Relaxed structures: Hf2TeSeS2

Biaxial strain was applied to a sheet of Hf2TeSeS2 in its plane. Positive strain is tensile. Only the atoms relaxed in the strained cells.

A sheet of Hf2TeSeS2, relaxed in r2SCAN (VASP):
18
Lattice="0.0064 11.2924 0 -6.4946 -0.0037 0 0 0 16.3061" pbc="T T F"
Te -5.384 1.9 6.256
Se -2.128 7.55 6.605
S -2.206 3.812 6.776
S -5.401 5.634 6.785
S -5.438 9.391 6.784
S -2.161 11.216 6.773
Hf -3.155 1.852 8.099
Hf -0.063 3.803 8.118
Hf -3.258 5.677 8.142
Hf -3.299 9.401 8.142
Hf -0.013 11.281 8.114
Hf -6.432 7.5 8.15
S -1.033 1.881 9.456
S -4.31 7.527 9.53
Se -4.344 0.038 9.669
Se -1.091 5.661 9.714
Te -4.337 3.722 9.979
Te -1.09 9.399 10.021

A sheet of Hf2TeSeS2, +0.5% biaxial strain in its plane, relaxed in r2SCAN (VASP):
18
Lattice="0.0066 11.3497 0 -6.5275 -0.0038 0 0 0 16.3061" pbc="T T F"
Te -5.41 1.909 6.266
Se -2.138 7.59 6.613
S -2.217 3.831 6.784
S -5.429 5.661 6.793
S -5.467 9.439 6.793
S -2.171 11.272 6.782
Hf -3.168 1.861 8.099
Hf -0.066 3.823 8.118
Hf -3.274 5.708 8.139
Hf -6.462 7.537 8.15
Hf -3.318 9.45 8.141
Hf -0.014 11.337 8.116
S -1.037 1.891 9.448
S -4.331 7.564 9.521
Se -4.366 0.039 9.661
Se -1.098 5.69 9.705
Te -4.359 3.742 9.969
Te -1.097 9.445 10.013

A sheet of Hf2TeSeS2, +0.5% biaxial strain in its plane, relaxed in PBEsol (GPAW):
18
Lattice="0.0066 11.1948 0 -6.4269 -0.0038 0 0 0 16.3061" pbc="T T F"
Te -5.33 1.882 6.26
Se -2.107 7.485 6.587
S -2.184 3.775 6.761
S -5.345 5.58 6.766
S -5.38 9.315 6.766
S -2.141 11.124 6.757
Hf -3.127 1.837 8.101
Hf -0.06 3.768 8.121
Hf -3.222 5.627 8.137
Hf -6.367 7.436 8.142
Hf -3.262 9.321 8.14
Hf -0.012 11.185 8.119
S -1.022 1.865 9.482
S -4.264 7.461 9.545
Se -4.297 0.038 9.694
Se -1.079 5.613 9.73
Te -4.291 3.692 9.984
Te -1.077 9.314 10.02

A sheet of Hf2TeSeS2, +1% biaxial strain in its plane, relaxed in r2SCAN (VASP):
18
Lattice="0.0067 11.4062 0 -6.56 -0.0038 0 0 0 16.3061" pbc="T T F"
Te -5.435 1.92 6.275
Se -2.147 7.629 6.622
S -2.23 3.851 6.793
S -5.456 5.689 6.802
S -5.496 9.486 6.801
S -2.181 11.327 6.791
Hf -3.18 1.869 8.1
Hf -0.069 3.844 8.117
Hf -3.291 5.737 8.139
Hf -3.337 9.497 8.141
Hf -0.014 11.394 8.116
Hf -6.492 7.574 8.15
S -1.04 1.9 9.44
S -4.352 7.602 9.513
Se -4.388 0.04 9.652
Se -1.104 5.72 9.697
Te -4.381 3.759 9.96
Te -1.103 9.491 10.005

A sheet of Hf2TeSeS2, +1% biaxial strain in its plane, relaxed in PBEsol (GPAW):
18
Lattice="0.0066 11.2505 0 -6.4589 -0.0038 0 0 0 16.3061" pbc="T T F"
Te -5.355 1.892 6.27
Se -2.117 7.523 6.596
S -2.196 3.794 6.769
S -5.372 5.607 6.774
S -5.409 9.362 6.775
S -2.151 11.178 6.767
Hf -3.14 1.845 8.102
Hf -0.063 3.788 8.121
Hf -3.238 5.656 8.136
Hf -6.397 7.472 8.141
Hf -3.28 9.368 8.139
Hf -0.012 11.241 8.12
S -1.025 1.874 9.473
S -4.284 7.498 9.536
Se -4.318 0.038 9.686
Se -1.085 5.643 9.722
Te -4.312 3.71 9.975
Te -1.083 9.359 10.012

A sheet of Hf2TeSeS2, +1.5% biaxial strain in its plane, relaxed in r2SCAN (VASP):
18
Lattice="0.0067 11.4626 0 -6.5925 -0.0039 0 0 0 16.3061" pbc="T T F"
Te -5.46 1.931 6.284
Se -2.157 7.668 6.631
S -2.242 3.87 6.802
S -5.483 5.716 6.81
S -5.525 9.533 6.81
S -2.191 11.382 6.799
Hf -3.193 1.876 8.1
Hf -0.072 3.864 8.117
Hf -3.307 5.766 8.138
Hf -6.522 7.61 8.15
Hf -3.355 9.544 8.14
Hf -0.015 11.45 8.116
S -1.044 1.91 9.431
S -4.373 7.64 9.504
Se -4.41 0.04 9.644
Se -1.11 5.749 9.689
Te -4.404 3.777 9.951
Te -1.11 9.537 9.997

A sheet of Hf2TeSeS2, +1.5% biaxial strain in its plane, relaxed in PBEsol (GPAW):
18
Lattice="0.0066 11.3062 0 -6.4908 -0.0038 0 0 0 16.3061" pbc="T T F"
Te -5.38 1.903 6.279
Se -2.126 7.562 6.604
S -2.208 3.812 6.778
S -5.399 5.633 6.783
S -5.437 9.409 6.783
S -2.161 11.232 6.776
Hf -3.152 1.853 8.103
Hf -0.066 3.808 8.121
Hf -3.254 5.685 8.134
Hf -6.426 7.508 8.141
Hf -3.298 9.415 8.138
Hf -0.013 11.296 8.12
S -1.029 1.884 9.465
S -4.305 7.535 9.527
Se -4.34 0.038 9.677
Se -1.091 5.672 9.714
Te -4.334 3.728 9.966
Te -1.09 9.404 10.004
